Cubic SnS2O6 from first principles

SnS2O6 was derived from SnSe2O6 (Pa-3) by replacing Se by S.

PBE: plane-wave DFT (GPAW), gave the structure
mBJ: DFT with a model potential (VASP), at the PBE geometry
SevenNet-l3i5: machine-learned potential, relaxed for itself

Computing times, on virtual CPUs of a shared server
Method | k-points | One run
PBE (GPAW) | 3×3×3 | 6.4 min on 8 CPUs
mBJ (VASP) | 3×3×3 | not given
SevenNet-l3i5 | n/a | 1.7 s on 1 CPU
One run is the wall time to compute the 36-atom cell from scratch, at fixed geometry with those k-points, plus any analysis of its bands, orbitals and charges, which differs between methods.

The formation energy's elemental references include the S8 molecule.

The crystal is cubic, Pa-3 (No. 205), with a = 8.104 Å. Its sites are O 24d (0.249, 0.455, 0.463); S 8c (0.338, 0.338, 0.338); Sn 4a (0, 0, 0). Sn has 6 O at 2.07 Å; S has 3 O at 1.57 Å.

At 0 K, local-orbital LDA in the program SIESTA finds it unstable, with imaginary vibration at the zone centre (down to 45i cm⁻¹).

Property | Method and value
Band gap (eV) | PBE gives 2.04, mBJ gives 3.90
Formation energy (eV/atom) | PBE gives −1.210, SevenNet-l3i5 gives −1.232
Volume per atom (Å³) | PBE gives 14.79, SevenNet-l3i5 gives 15.43
Bulk modulus (GPa) | SevenNet-l3i5 gives 43
Harmonic-mean electron mass (m_e) | PBE gives 0.355
Highest TO phonon at Γ (cm⁻¹) | SevenNet-l3i5 gives 971

In PBE the gap is nearly direct; the valence edge is mainly O p. Local-orbital LDA in the program SIESTA disagrees on the volume per atom, giving 13.34 Å³.